Relaxed structures: SiO2

In SiO2, one O atom in 24 (site 8 of 8) was replaced by C, Ge or As. All runs used one cell of 36 atoms, in which the atoms and the lattice relaxed.

SiO2 (C2/m), relaxed in r2SCAN+D3(BJ):
{"group": "C2/m", "cell": {"a": 10.435, "b": 15.067, "c": 8.923, "beta": 105.54}, "sites": [["O", "4e", 0.25, 0.25, 0], ["O", "4g", 0, 0.2752, 0], ["O", "4i", 0.1152, 0, 0.2702], ["O", "4i", 0.235, 0, 0.7055], ["O", "8j", 0.0588, 0.1246, 0.714], ["O", "8j", 0.1539, 0.1625, 0.1947], ["O", "8j", 0.1784, 0.1233, 0.4878], ["O", "8j", 0.1879, 0.3357, 0.2287], ["Si", "8j", 0.097, 0.1026, 0.3104], ["Si", "8j", 0.1478, 0.2559, 0.1049], ["Si", "8j", 0.1959, 0.1028, 0.6696]]}

SiO2 (C2/m), relaxed in HSE12s:
{"group": "C2/m", "cell": {"a": 10.358, "b": 15.077, "c": 8.913, "beta": 105.41}, "sites": [["O", "4e", 0.25, 0.25, 0], ["O", "4g", 0, 0.2758, 0], ["O", "4i", 0.1202, 0, 0.2697], ["O", "4i", 0.2395, 0, 0.7055], ["O", "8j", 0.0571, 0.1203, 0.7083], ["O", "8j", 0.1516, 0.1638, 0.1955], ["O", "8j", 0.1817, 0.1216, 0.4877], ["O", "8j", 0.1901, 0.3354, 0.2283], ["Si", "8j", 0.0993, 0.1016, 0.3113], ["Si", "8j", 0.1478, 0.2562, 0.1052], ["Si", "8j", 0.1972, 0.1017, 0.6686]]}

C substituting for O (site 8 of 8) in SiO2 (C2/m), 1 in 24, spin-polarized, relaxed in HSE06:
36
Lattice="-2.265 0.0724 8.656 5.0659 -7.6232 -0.0414 5.2142 7.7239 0.1253" pbc="T T T"
O 4.849 -3.545 0.124
O 4.936 3.423 0.271
Si 6.277 -3.763 0.822
Si 6.319 3.817 1.007
O 1.24 2.463 1.677
O 6.234 5.265 1.722
C 6.546 -2.405 1.968
O 6.625 2.722 2.145
O 0.698 0.034 2.348
O 3.898 -5.711 2.521
O 7.18 0.223 2.617
Si 0.372 -1.501 2.711
Si 0.406 1.575 2.719
O 3.994 5.999 2.846
Si 7.491 -1.309 3.022
Si 7.56 1.741 2.996
O 0.958 -1.814 4.186
O 0.863 1.901 4.236
O 7.123 -1.571 4.573
O 7.31 1.956 4.574
Si 0.602 -1.484 5.731
Si 0.614 1.597 5.806
Si 2.538 -6.057 5.974
O 4.123 -5.777 6.129
O 0.986 0.048 6.09
O 4.241 5.997 6.102
Si 2.649 6.245 6.102
O 7.424 0.141 6.531
O 1.444 -2.475 6.667
O 1.544 2.575 6.692
O 1.69 -5.096 6.931
O 1.935 5.193 7.074
Si 1.426 -3.709 7.701
Si 1.578 3.784 7.773
O 5.177 -3.722 8.37
O 5.217 3.929 8.559

C substituting for O (site 8 of 8) in SiO2 (C2/m), 1 in 24, spin-polarized, relaxed in PBEsol:
36
Lattice="-2.265 0.0734 8.6608 5.0609 -7.6428 -0.0435 5.2071 7.7426 0.1242" pbc="T T T"
O 4.782 -3.566 0.182
O 4.865 3.445 0.321
Si 6.251 -3.772 0.822
Si 6.287 3.825 1.006
O 1.27 2.454 1.664
O 6.256 5.285 1.718
C 6.548 -2.419 1.965
O 6.603 2.717 2.139
O 0.652 0.034 2.316
O 3.908 -5.655 2.557
O 7.24 0.215 2.557
Si 0.384 -1.511 2.719
Si 0.416 1.584 2.721
O 4.002 5.94 2.897
Si 7.493 -1.321 3.019
Si 7.56 1.743 2.99
O 1.026 -1.791 4.188
O 0.93 1.885 4.233
O 7.07 -1.531 4.575
O 7.251 1.921 4.571
Si 0.617 -1.484 5.734
Si 0.629 1.604 5.806
Si 2.537 -6.075 5.972
O 4.124 -5.751 6.09
O 0.98 0.05 6.134
O 4.241 5.98 6.063
Si 2.648 6.267 6.101
O 7.45 0.142 6.575
O 1.462 -2.477 6.679
O 1.562 2.583 6.7
O 1.683 -5.115 6.937
O 1.929 5.217 7.083
Si 1.399 -3.725 7.708
Si 1.549 3.805 7.779
O 5.108 -3.716 8.316
O 5.147 3.922 8.511

C substituting for O (site 8 of 8) in SiO2 (C2/m), 1 in 24, spin-polarized, relaxed in r2SCAN:
36
Lattice="-2.2552 0.0764 8.6316 5.0432 -7.6221 -0.0452 5.1918 7.7236 0.1286" pbc="T T T"
O 4.766 -3.566 0.177
O 4.848 3.439 0.326
Si 6.227 -3.759 0.817
Si 6.265 3.818 1.005
O 1.265 2.457 1.663
O 6.231 5.274 1.71
C 6.509 -2.401 1.959
O 6.59 2.721 2.138
O 0.665 0.037 2.327
O 3.896 -5.658 2.531
O 7.205 0.223 2.573
Si 0.383 -1.504 2.702
Si 0.42 1.583 2.711
O 3.989 5.95 2.867
Si 7.467 -1.311 3.008
Si 7.537 1.746 2.983
O 1.002 -1.8 4.17
O 0.907 1.894 4.223
O 7.071 -1.537 4.56
O 7.256 1.93 4.561
Si 0.622 -1.48 5.713
Si 0.632 1.599 5.791
Si 2.529 -6.06 5.956
O 4.114 -5.764 6.088
O 0.998 0.05 6.09
O 4.235 5.993 6.06
Si 2.644 6.252 6.087
O 7.41 0.143 6.541
O 1.452 -2.474 6.656
O 1.551 2.579 6.687
O 1.684 -5.098 6.914
O 1.937 5.198 7.062
Si 1.394 -3.716 7.682
Si 1.546 3.797 7.759
O 5.095 -3.695 8.293
O 5.132 3.914 8.487

C substituting for O (site 8 of 8) in SiO2 (C2/m), 1 in 24, spin-polarized, relaxed in r2SCAN+D3(BJ):
36
Lattice="-2.2116 0.0831 8.5863 4.9567 -7.634 -0.0479 5.1052 7.7372 0.1374" pbc="T T T"
O 4.571 -3.591 0.269
O 4.653 3.483 0.413
Si 6.077 -3.753 0.811
Si 6.117 3.83 1.004
O 1.283 2.476 1.649
O 6.171 5.291 1.698
C 6.397 -2.389 1.931
O 6.482 2.731 2.118
O 0.694 0.046 2.281
O 7.094 0.233 2.543
O 3.858 -5.66 2.584
Si 0.426 -1.492 2.681
Si 0.468 1.584 2.704
O 3.949 5.966 2.884
Si 7.341 -1.3 2.99
Si 7.404 1.751 2.982
O 1.07 -1.768 4.141
O 1.007 1.865 4.203
O 6.918 -1.518 4.536
O 7.068 1.921 4.551
Si 0.666 -1.472 5.682
Si 0.682 1.586 5.765
Si 2.477 -6.082 5.922
O 4.066 -5.804 5.997
O 4.188 6.031 6.003
O 1.054 0.045 6.095
Si 2.596 6.273 6.06
O 7.27 0.141 6.533
O 1.466 -2.495 6.622
O 1.556 2.586 6.68
O 1.677 -5.113 6.905
O 1.914 5.207 7.035
Si 1.333 -3.732 7.644
Si 1.477 3.821 7.727
O 4.905 -3.67 8.163
O 4.943 3.905 8.361

C substituting for O (site 8 of 8) in SiO2 (C2/m), 1 in 24, spin-polarized, relaxed in HSE12s:
36
Lattice="-2.2592 0.0721 8.6226 5.0549 -7.5888 -0.0408 5.2048 7.6903 0.1258" pbc="T T T"
O 4.87 -3.527 0.094
O 4.958 3.402 0.246
Si 6.274 -3.748 0.819
Si 6.317 3.801 1.004
O 1.224 2.452 1.672
O 6.207 5.24 1.717
C 6.526 -2.393 1.965
O 6.614 2.713 2.141
O 0.684 0.033 2.345
O 3.884 -5.689 2.507
O 7.165 0.224 2.616
Si 0.359 -1.496 2.698
Si 0.395 1.568 2.708
O 3.979 5.978 2.831
Si 7.474 -1.301 3.013
Si 7.544 1.736 2.986
O 0.936 -1.807 4.169
O 0.841 1.893 4.219
O 7.119 -1.561 4.559
O 7.309 1.948 4.559
Si 0.593 -1.478 5.709
Si 0.605 1.592 5.784
Si 2.533 -6.028 5.954
O 4.111 -5.751 6.112
O 0.971 0.048 6.059
O 4.23 5.973 6.085
Si 2.645 6.218 6.082
O 7.413 0.143 6.503
O 1.431 -2.464 6.638
O 1.533 2.564 6.663
O 1.685 -5.07 6.901
O 1.933 5.167 7.045
Si 1.435 -3.689 7.67
Si 1.589 3.763 7.743
O 5.199 -3.713 8.367
O 5.238 3.921 8.553

Ge substituting for O (site 8 of 8) in SiO2 (C2/m), 1 in 24, relaxed in HSE06:
36
Lattice="-2.1867 -0.0144 8.3606 5.1905 -7.5547 0.117 5.0911 7.4848 0.0642" pbc="T T T"
O 2.797 -3.693 0.137
O 2.722 3.621 0.219
Si 6.413 -4.069 0.933
Si 6.493 3.46 0.927
O 1.043 1.868 1.073
O 6.603 2.036 1.68
O 6.248 4.61 2.034
O 3.934 -6.186 2.363
Si 0.336 1.218 2.362
O 7.035 -0.431 2.471
O 0.748 -0.326 2.467
O 3.831 5.394 2.523
Si 7.443 1.118 2.693
Si 5.38 5.646 2.894
Ge 5.555 -3.121 2.981
Si 7.537 -1.803 3.225
O 0.833 2.073 3.707
O 7.146 1.533 4.223
O 0.539 -2.011 4.418
O 7.814 -1.443 4.78
Si 0.56 1.82 5.323
O 1.011 0.305 5.641
Si 2.574 -5.809 5.675
O 4.174 -5.523 5.701
Si 0.59 -1.246 5.843
O 1.432 2.857 6.191
O 1.738 -4.603 6.312
Si 7.887 -1.189 6.354
O 7.389 0.329 6.605
O 4.249 6.186 6.661
O 1.657 -1.997 6.777
O 1.796 5.322 7.06
Si 1.797 -3.461 7.446
Si 1.716 3.771 7.515
O 3.243 -3.53 8.13
O 3.116 3.348 8.199

Ge substituting for O (site 8 of 8) in SiO2 (C2/m), 1 in 24, relaxed in PBEsol:
36
Lattice="-2.1871 -0.0255 8.3224 5.2121 -7.5183 0.1319 5.045 7.4021 0.0413" pbc="T T T"
O 2.878 -3.674 0.2
O 2.748 3.522 0.249
Si 6.427 -4.085 0.935
Si 6.494 3.374 0.909
O 0.991 1.794 0.983
O 6.563 1.9 1.588
O 6.233 4.475 2.07
Si 0.316 1.165 2.308
O 3.926 -6.248 2.369
O 6.949 -0.564 2.449
O 0.788 -0.362 2.483
O 3.791 5.281 2.492
Si 7.373 0.992 2.648
Si 5.34 5.528 2.899
Ge 5.526 -3.244 3.016
Si 7.508 -1.913 3.238
O 0.836 2.101 3.622
O 7.046 1.47 4.163
O 0.52 -2.048 4.457
O 7.824 -1.463 4.777
Si 0.54 1.843 5.254
Si 2.56 -5.743 5.626
O 4.169 -5.453 5.621
O 1.007 0.329 5.568
Si 0.581 -1.216 5.852
O 1.424 2.887 6.108
O 1.733 -4.508 6.241
Si 7.863 -1.18 6.358
O -0.84 -1.234 6.644
O 7.338 0.341 6.591
O 1.676 -1.915 6.81
O 6.946 -2.198 7.209
Si 1.84 -3.408 7.427
Si 1.709 3.744 7.478
O 3.321 -3.495 8.055
O 3.145 3.315 8.098

Ge substituting for O (site 8 of 8) in SiO2 (C2/m), 1 in 24, relaxed in r2SCAN:
36
Lattice="-2.1766 -0.0342 8.2801 5.186 -7.5157 0.1389 5.0423 7.4152 0.0391" pbc="T T T"
O 2.858 -3.678 0.195
O 2.741 3.539 0.244
Si 6.402 -4.084 0.926
Si 6.48 3.383 0.903
O 0.997 1.806 0.987
O 6.557 1.917 1.581
O 6.216 4.477 2.061
O 3.914 -6.257 2.347
Si 0.324 1.155 2.293
O 6.945 -0.544 2.439
O 0.78 -0.373 2.447
O 3.792 5.299 2.488
Si 7.366 1.007 2.629
Si 5.34 5.541 2.879
Ge 5.516 -3.201 2.986
Si 7.491 -1.885 3.23
O 0.828 2.064 3.612
O 7.054 1.473 4.142
O 0.517 -2.022 4.435
O 7.792 -1.451 4.765
Si 0.545 1.833 5.236
Si 2.548 -5.751 5.608
O 4.152 -5.475 5.617
O 1.007 0.328 5.574
Si 0.582 -1.212 5.835
O 1.417 2.888 6.079
O 1.726 -4.515 6.21
Si 7.836 -1.169 6.34
O -0.842 -1.234 6.609
O 7.317 0.348 6.561
O 1.661 -1.932 6.782
O 6.932 -2.198 7.179
Si 1.828 -3.419 7.388
Si 1.712 3.748 7.437
O 3.302 -3.518 8.013
O 3.141 3.323 8.06

Ge substituting for O (site 8 of 8) in SiO2 (C2/m), 1 in 24, relaxed in r2SCAN+D3(BJ):
36
Lattice="-2.1389 -0.0655 8.1785 5.1083 -7.4975 0.169 4.9609 7.3928 0.0119" pbc="T T T"
O 2.911 -3.681 0.281
O 2.773 3.467 0.285
Si 6.329 -4.117 0.922
O 0.972 1.754 0.906
Si 6.419 3.344 0.879
O 6.44 1.843 1.477
O 6.128 4.377 2.083
Si 0.332 1.089 2.221
O 3.844 -6.343 2.334
O 6.767 -0.609 2.397
O 0.821 -0.428 2.384
O 3.72 5.263 2.455
Si 7.209 0.938 2.558
Si 5.267 5.489 2.848
Ge 5.376 -3.247 2.958
Si 7.337 -1.922 3.219
O 0.835 2.017 3.526
O 6.876 1.443 4.054
O 0.508 -2.002 4.435
O 7.628 -1.456 4.746
Si 0.547 1.826 5.15
Si 2.463 -5.733 5.538
O 4.072 -5.501 5.538
O 1.045 0.348 5.544
Si 0.583 -1.177 5.823
O 1.392 2.931 5.954
O 1.678 -4.458 6.105
Si 7.671 -1.137 6.314
O 7.123 0.375 6.501
O -0.846 -1.158 6.585
O 1.65 -1.9 6.78
O 6.79 -2.171 7.173
Si 1.848 -3.408 7.316
Si 1.713 3.74 7.334
O 3.35 -3.542 7.865
O 3.18 3.339 7.877

Ge substituting for O (site 8 of 8) in SiO2 (C2/m), 1 in 24, relaxed in HSE12s:
36
Lattice="-2.1756 -0.0106 8.331 5.1629 -7.5408 0.1129 5.0761 7.4795 0.0701" pbc="T T T"
O 2.773 -3.685 0.126
O 2.708 3.629 0.216
Si 6.383 -4.055 0.928
Si 6.465 3.47 0.928
O 1.046 1.882 1.089
O 6.584 2.062 1.694
O 6.218 4.624 2.017
O 3.917 -6.163 2.357
Si 0.339 1.223 2.363
O 7.014 -0.401 2.465
O 0.739 -0.316 2.451
O 3.818 5.41 2.516
Si 7.419 1.139 2.693
Si 5.363 5.657 2.879
Ge 5.533 -3.087 2.963
Si 7.506 -1.77 3.209
O 0.829 2.056 3.709
O 7.13 1.536 4.22
O 0.536 -1.992 4.389
O 7.781 -1.424 4.757
Si 0.563 1.807 5.315
O 1.006 0.298 5.632
Si 2.564 -5.808 5.661
O 4.156 -5.527 5.69
Si 0.59 -1.248 5.815
O 1.426 2.839 6.184
O 1.733 -4.61 6.301
Si 7.855 -1.186 6.327
O 7.364 0.325 6.582
O 4.237 6.173 6.628
O 1.646 -2.011 6.737
O 1.8 5.303 7.018
Si 1.785 -3.461 7.415
Si 1.712 3.764 7.489
O 3.219 -3.526 8.106
O 3.101 3.35 8.182

As substituting for O (site 8 of 8) in SiO2 (C2/m), 1 in 24, spin-polarized, relaxed in HSE06:
36
Lattice="-2.2434 0.0474 8.5785 5.0469 -7.6577 -0.0115 5.1954 7.7608 0.1119" pbc="T T T"
O 2.72 -3.75 0.09
O 2.787 3.907 0.26
Si 6.356 -3.924 0.856
Si 6.514 3.872 0.972
O 1.271 2.276 1.588
O 6.284 5.241 1.801
O 6.586 2.651 2.024
As 5.492 -2.379 2.354
O 0.483 -0.057 2.401
O 7.332 0.162 2.388
O 3.888 -5.649 2.524
O 3.869 5.749 2.552
Si 0.375 1.522 2.692
Si 5.42 6.14 2.812
Si 7.543 1.684 2.869
Si 7.455 -1.347 2.968
O 0.628 -1.868 4.247
O 0.878 1.907 4.185
O 7.182 1.755 4.435
O 7.419 -1.37 4.58
Si 0.525 -1.454 5.809
Si 0.536 1.645 5.75
O 4.003 -5.769 5.999
Si 7.615 1.665 5.983
O 0.91 0.098 6.056
Si 2.653 6.35 6.167
O 4.214 6.046 6.452
O 1.529 -2.384 6.647
O 7.333 0.199 6.617
O 1.396 2.64 6.687
O 6.685 2.717 6.76
O 1.763 5.259 6.935
Si 1.623 -3.717 7.549
Si 1.699 3.849 7.728
O 3.088 -3.78 8.195
O 3.101 3.606 8.486

As substituting for O (site 8 of 8) in SiO2 (C2/m), 1 in 24, spin-polarized, relaxed in PBEsol:
36
Lattice="-2.2416 0.0226 8.536 5.075 -7.689 0.0194 5.1662 7.7537 0.0821" pbc="T T T"
O 2.801 -3.765 0.159
O 2.825 3.868 0.301
Si 6.392 -3.997 0.877
Si 6.525 3.82 0.949
O 1.232 2.169 1.456
O 6.294 5.153 1.845
O 6.542 2.527 1.928
O 7.283 0.033 2.328
O 0.477 -0.129 2.39
O 3.88 -5.748 2.489
As 5.504 -2.59 2.5
O 3.832 5.654 2.506
Si 0.351 1.465 2.619
Si 7.5 1.569 2.801
Si 5.378 6.063 2.81
Si 7.451 -1.454 2.982
O 0.893 1.922 4.089
O 0.58 -1.917 4.294
O 7.115 1.674 4.368
O 7.489 -1.371 4.602
Si 0.529 1.679 5.661
Si 0.514 -1.426 5.842
O 4.016 -5.755 5.923
Si 7.592 1.662 5.915
O 0.916 0.139 6.012
Si 7.706 -1.292 6.195
O 4.187 6.087 6.526
O 7.31 0.225 6.632
O 1.392 2.693 6.582
O 1.556 -2.317 6.692
O 6.677 2.765 6.657
O 6.78 -2.373 6.956
Si 1.675 -3.695 7.534
Si 1.7 3.863 7.672
O 3.169 -3.759 8.137
O 3.143 3.604 8.361

As substituting for O (site 8 of 8) in SiO2 (C2/m), 1 in 24, spin-polarized, relaxed in r2SCAN:
36
Lattice="-2.2355 0.0307 8.4806 5.071 -7.6897 0.0146 5.1688 7.759 0.0934" pbc="T T T"
O 2.778 -3.763 0.139
O 2.81 3.879 0.287
Si 6.386 -3.99 0.869
Si 6.519 3.832 0.95
O 1.228 2.19 1.455
O 6.283 5.164 1.832
O 6.555 2.555 1.94
O 7.274 0.059 2.327
O 0.485 -0.119 2.358
O 3.881 -5.761 2.454
As 5.527 -2.575 2.499
O 3.835 5.699 2.462
Si 0.351 1.465 2.597
Si 7.506 1.587 2.793
Si 5.376 6.085 2.782
Si 7.462 -1.424 2.961
O 0.87 1.905 4.07
O 0.546 -1.893 4.255
O 7.152 1.686 4.36
O 7.541 -1.351 4.572
Si 0.534 1.669 5.642
Si 0.513 -1.425 5.804
O 4.023 -5.779 5.917
Si 7.605 1.658 5.905
O 0.92 0.131 5.98
Si 2.649 6.4 6.15
O 4.199 6.104 6.511
O 1.55 -2.337 6.622
O 7.315 0.218 6.598
O 1.393 2.688 6.551
O 6.7 2.757 6.646
O 1.728 5.303 6.877
Si 1.672 -3.695 7.482
Si 1.703 3.865 7.624
O 3.152 -3.74 8.101
O 3.132 3.613 8.329

As substituting for O (site 8 of 8) in SiO2 (C2/m), 1 in 24, spin-polarized, relaxed in r2SCAN+D3(BJ):
36
Lattice="-2.1885 -0.0433 8.2042 5.0347 -7.7357 0.0995 5.0446 7.7472 0.0188" pbc="T T T"
O 2.87 -3.78 0.283
O 2.84 3.755 0.323
Si 6.346 -4.154 0.897
Si 6.443 3.685 0.881
O 1.115 1.999 1.123
O 6.417 2.249 1.612
O 6.161 4.831 1.977
O 0.609 -0.346 2.099
O 6.949 -0.239 2.216
O 3.812 -6.168 2.322
Si 0.35 1.227 2.314
O 3.724 5.601 2.378
Si 7.285 1.301 2.568
As 5.487 -3.008 2.734
Si 5.271 5.943 2.701
Si 7.303 -1.628 2.982
O 0.903 1.731 3.758
O 6.916 1.566 4.113
O 0.491 -1.79 4.27
O 7.474 -1.348 4.563
Si 0.544 1.72 5.341
O 3.988 -5.793 5.634
Si 7.435 1.683 5.632
Si 0.517 -1.283 5.803
O 0.971 0.266 5.913
O 1.36 2.886 6.099
O 1.567 -4.841 6.246
Si 7.581 -1.198 6.156
O 7.125 0.325 6.48
O 4.091 6.301 6.482
O 1.56 -2.196 6.609
O 6.666 -2.296 6.897
Si 1.745 -3.636 7.3
Si 1.696 3.903 7.32
O 3.251 -3.711 7.855
O 3.177 3.612 7.885

As substituting for O (site 8 of 8) in SiO2 (C2/m), 1 in 24, spin-polarized, relaxed in HSE12s:
36
Lattice="-2.2316 0.0481 8.5248 5.034 -7.6413 -0.0086 5.1759 7.7399 0.114" pbc="T T T"
O 2.703 -3.74 0.081
O 2.769 3.897 0.25
Si 6.336 -3.92 0.853
Si 6.489 3.857 0.968
O 1.26 2.266 1.566
O 6.257 5.215 1.799
O 6.572 2.64 2.013
As 5.484 -2.404 2.379
O 0.5 -0.063 2.383
O 7.285 0.156 2.384
O 3.878 -5.668 2.491
O 3.854 5.755 2.517
Si 0.375 1.508 2.664
Si 5.399 6.124 2.792
Si 7.518 1.67 2.851
Si 7.435 -1.343 2.957
O 0.599 -1.858 4.225
O 0.862 1.899 4.152
O 7.179 1.75 4.413
O 7.435 -1.36 4.562
Si 0.54 1.64 5.713
Si 0.525 -1.443 5.779
O 4.001 -5.772 5.975
O 0.92 0.101 6.011
Si 7.599 1.657 5.957
Si 2.653 6.342 6.143
O 4.207 6.056 6.442
O 1.524 -2.379 6.6
O 7.307 0.199 6.582
O 1.392 2.639 6.639
O 6.681 2.713 6.725
O 1.77 5.243 6.892
Si 1.622 -3.702 7.503
Si 1.695 3.839 7.678
O 3.075 -3.754 8.156
O 3.085 3.596 8.441
